Relaxed structures: Ca2Ni6Cu3Ag

A uniaxial stress strained Ca2Ni6Cu3Ag along [001]. Positive strain is tensile. Indices refer to the conventional cell of the ordered crystal (Imm2). On the hexagonal axes of the simpler crystal in which Ag and Cu aren't told apart, [001] is of the type <10-10>. The atoms and the rest of the lattice relaxed, so that the only stress is the imposed one.

Ca2Ni6Cu3Ag (Imm2), relaxed in SOGGA (VASP):
{"group": "Imm2", "cell": {"a": 4.907, "b": 8.042, "c": 8.503}, "sites": [["Ag", "2b", 0, 0.5, 0.3323], ["Ca", "2a", 0, 0, 0.0053], ["Ca", "2b", 0, 0.5, 0.9948], ["Cu", "2a", 0, 0, 0.3342], ["Cu", "2a", 0, 0, 0.67], ["Cu", "2b", 0, 0.5, 0.663], ["Ni", "4d", 0, 0.2421, 0.5025], ["Ni", "8e", 0.2464, 0.2577, 0.7489]]}

Ca2Ni6Cu3Ag (Imm2), -1.5% uniaxial strain along [001], relaxed in r2SCAN (VASP):
{"group": "Imm2", "cell": {"a": 4.983, "b": 8.118, "c": 8.46}, "sites": [["Ag", "2b", 0, 0.5, 0.3321], ["Ca", "2a", 0, 0, 0.0053], ["Ca", "2b", 0, 0.5, 0.9941], ["Cu", "2a", 0, 0, 0.3354], ["Cu", "2a", 0, 0, 0.6685], ["Cu", "2b", 0, 0.5, 0.6625], ["Ni", "4d", 0, 0.2418, 0.5027], ["Ni", "8e", 0.2457, 0.2583, 0.7492]]}

Ca2Ni6Cu3Ag (Imm2), -1.5% uniaxial strain along [001], relaxed in PBEsol (VASP):
{"group": "Imm2", "cell": {"a": 4.948, "b": 8.086, "c": 8.402}, "sites": [["Ag", "2b", 0, 0.5, 0.3322], ["Ca", "2a", 0, 0, 0.0052], ["Ca", "2b", 0, 0.5, 0.9942], ["Cu", "2a", 0, 0, 0.3353], ["Cu", "2a", 0, 0, 0.6688], ["Cu", "2b", 0, 0.5, 0.6624], ["Ni", "4d", 0, 0.2423, 0.5024], ["Ni", "8e", 0.2461, 0.2579, 0.7492]]}

Ca2Ni6Cu3Ag (Imm2), -1.5% uniaxial strain along [001], relaxed in SOGGA (VASP):
{"group": "Imm2", "cell": {"a": 4.932, "b": 8.067, "c": 8.376}, "sites": [["Ag", "2b", 0, 0.5, 0.6678], ["Ca", "2a", 0, 0, 0.9949], ["Ca", "2b", 0, 0.5, 0.0057], ["Cu", "2a", 0, 0, 0.3312], ["Cu", "2a", 0, 0, 0.6647], ["Cu", "2b", 0, 0.5, 0.3375], ["Ni", "4d", 0, 0.2424, 0.4976], ["Ni", "8e", 0.2462, 0.2577, 0.2507]]}

Ca2Ni6Cu3Ag (Imm2), -0.75% uniaxial strain along [001], relaxed in r2SCAN (VASP):
{"group": "Imm2", "cell": {"a": 4.969, "b": 8.104, "c": 8.524}, "sites": [["Ag", "2b", 0, 0.5, 0.3321], ["Ca", "2a", 0, 0, 0.0054], ["Ca", "2b", 0, 0.5, 0.9943], ["Cu", "2a", 0, 0, 0.3349], ["Cu", "2a", 0, 0, 0.6692], ["Cu", "2b", 0, 0.5, 0.6629], ["Ni", "4d", 0, 0.2417, 0.5027], ["Ni", "8e", 0.2458, 0.2583, 0.7489]]}

Ca2Ni6Cu3Ag (Imm2), -0.75% uniaxial strain along [001], relaxed in PBEsol (VASP):
{"group": "Imm2", "cell": {"a": 4.935, "b": 8.073, "c": 8.466}, "sites": [["Ag", "2b", 0, 0.5, 0.6678], ["Ca", "2a", 0, 0, 0.9947], ["Ca", "2b", 0, 0.5, 0.0056], ["Cu", "2a", 0, 0, 0.3306], ["Cu", "2a", 0, 0, 0.6652], ["Cu", "2b", 0, 0.5, 0.3373], ["Ni", "4d", 0, 0.2421, 0.4975], ["Ni", "8e", 0.2462, 0.2578, 0.251]]}

Ca2Ni6Cu3Ag (Imm2), -0.75% uniaxial strain along [001], relaxed in SOGGA (VASP):
{"group": "Imm2", "cell": {"a": 4.919, "b": 8.054, "c": 8.44}, "sites": [["Ag", "2b", 0, 0.5, 0.3323], ["Ca", "2a", 0, 0, 0.0052], ["Ca", "2b", 0, 0.5, 0.9946], ["Cu", "2a", 0, 0, 0.3347], ["Cu", "2a", 0, 0, 0.6694], ["Cu", "2b", 0, 0.5, 0.6627], ["Ni", "4d", 0, 0.2423, 0.5024], ["Ni", "8e", 0.2463, 0.2577, 0.7491]]}

Ca2Ni6Cu3Ag (Imm2), +0.75% uniaxial strain along [001], relaxed in r2SCAN (VASP):
{"group": "Imm2", "cell": {"a": 4.944, "b": 8.078, "c": 8.653}, "sites": [["Ag", "2b", 0, 0.5, 0.6678], ["Ca", "2a", 0, 0, 0.9943], ["Ca", "2b", 0, 0.5, 0.0052], ["Cu", "2a", 0, 0, 0.3295], ["Cu", "2a", 0, 0, 0.6661], ["Cu", "2b", 0, 0.5, 0.3365], ["Ni", "4d", 0, 0.2414, 0.4971], ["Ni", "8e", 0.246, 0.2582, 0.2516]]}

Ca2Ni6Cu3Ag (Imm2), +0.75% uniaxial strain along [001], relaxed in PBEsol (VASP):
{"group": "Imm2", "cell": {"a": 4.91, "b": 8.048, "c": 8.594}, "sites": [["Ag", "2b", 0, 0.5, 0.3323], ["Ca", "2a", 0, 0, 0.0056], ["Ca", "2b", 0, 0.5, 0.9949], ["Cu", "2a", 0, 0, 0.3338], ["Cu", "2a", 0, 0, 0.6705], ["Cu", "2b", 0, 0.5, 0.6632], ["Ni", "4d", 0, 0.2418, 0.5027], ["Ni", "8e", 0.2463, 0.2578, 0.7486]]}

Ca2Ni6Cu3Ag (Imm2), +0.75% uniaxial strain along [001], relaxed in SOGGA (VASP):
{"group": "Imm2", "cell": {"a": 4.895, "b": 8.029, "c": 8.567}, "sites": [["Ag", "2b", 0, 0.5, 0.3323], ["Ca", "2a", 0, 0, 0.0054], ["Ca", "2b", 0, 0.5, 0.995], ["Cu", "2a", 0, 0, 0.3337], ["Cu", "2a", 0, 0, 0.6705], ["Cu", "2b", 0, 0.5, 0.6632], ["Ni", "4d", 0, 0.242, 0.5026], ["Ni", "8e", 0.2464, 0.2576, 0.7487]]}

Ca2Ni6Cu3Ag (Imm2), +1.5% uniaxial strain along [001], relaxed in r2SCAN (VASP):
{"group": "Imm2", "cell": {"a": 4.932, "b": 8.065, "c": 8.718}, "sites": [["Ag", "2b", 0, 0.5, 0.3322], ["Ca", "2a", 0, 0, 0.0059], ["Ca", "2b", 0, 0.5, 0.995], ["Cu", "2a", 0, 0, 0.3334], ["Cu", "2a", 0, 0, 0.6712], ["Cu", "2b", 0, 0.5, 0.6637], ["Ni", "4d", 0, 0.2412, 0.503], ["Ni", "8e", 0.2461, 0.2582, 0.7481]]}

Ca2Ni6Cu3Ag (Imm2), +1.5% uniaxial strain along [001], relaxed in PBEsol (VASP):
{"group": "Imm2", "cell": {"a": 4.899, "b": 8.035, "c": 8.658}, "sites": [["Ag", "2b", 0, 0.5, 0.6677], ["Ca", "2a", 0, 0, 0.9943], ["Ca", "2b", 0, 0.5, 0.0049], ["Cu", "2a", 0, 0, 0.3289], ["Cu", "2a", 0, 0, 0.6667], ["Cu", "2b", 0, 0.5, 0.3366], ["Ni", "4d", 0, 0.2417, 0.4973], ["Ni", "8e", 0.2464, 0.2578, 0.2516]]}

Ca2Ni6Cu3Ag (Imm2), +1.5% uniaxial strain along [001], relaxed in SOGGA (VASP):
{"group": "Imm2", "cell": {"a": 4.884, "b": 8.016, "c": 8.631}, "sites": [["Ag", "2b", 0, 0.5, 0.6676], ["Ca", "2a", 0, 0, 0.9944], ["Ca", "2b", 0, 0.5, 0.0048], ["Cu", "2a", 0, 0, 0.3289], ["Cu", "2a", 0, 0, 0.6668], ["Cu", "2b", 0, 0.5, 0.3365], ["Ni", "4d", 0, 0.2418, 0.4973], ["Ni", "8e", 0.2465, 0.2576, 0.2515]]}

Ca2Ni6Cu3Ag (Imm2), +1.5% uniaxial strain along [001], other dimensions held, relaxed in r2SCAN (VASP):
{"group": "Imm2", "cell": {"a": 4.956, "b": 8.091, "c": 8.718}, "sites": [["Ag", "2b", 0, 0.5, 0.6678], ["Ca", "2a", 0, 0, 0.9942], ["Ca", "2b", 0, 0.5, 0.0052], ["Cu", "2a", 0, 0, 0.3292], ["Cu", "2a", 0, 0, 0.6664], ["Cu", "2b", 0, 0.5, 0.3364], ["Ni", "4d", 0, 0.2413, 0.497], ["Ni", "8e", 0.246, 0.2583, 0.2518]]}

Ca2Ni6Cu3Ag (Imm2), +1.5% uniaxial strain along [001], other dimensions held, relaxed in PBEsol (VASP):
{"group": "Imm2", "cell": {"a": 4.923, "b": 8.06, "c": 8.658}, "sites": [["Ag", "2b", 0, 0.5, 0.3323], ["Ca", "2a", 0, 0, 0.0056], ["Ca", "2b", 0, 0.5, 0.995], ["Cu", "2a", 0, 0, 0.3335], ["Cu", "2a", 0, 0, 0.6708], ["Cu", "2b", 0, 0.5, 0.6634], ["Ni", "4d", 0, 0.2418, 0.5028], ["Ni", "8e", 0.2463, 0.2578, 0.7485]]}

Ca2Ni6Cu3Ag (Imm2), +1.5% uniaxial strain along [001], other dimensions held, relaxed in SOGGA (VASP):
{"group": "Imm2", "cell": {"a": 4.907, "b": 8.042, "c": 8.631}, "sites": [["Ag", "2b", 0, 0.5, 0.3323], ["Ca", "2a", 0, 0, 0.0055], ["Ca", "2b", 0, 0.5, 0.9951], ["Cu", "2a", 0, 0, 0.3334], ["Cu", "2a", 0, 0, 0.6708], ["Cu", "2b", 0, 0.5, 0.6634], ["Ni", "4d", 0, 0.2419, 0.5027], ["Ni", "8e", 0.2464, 0.2576, 0.7485]]}
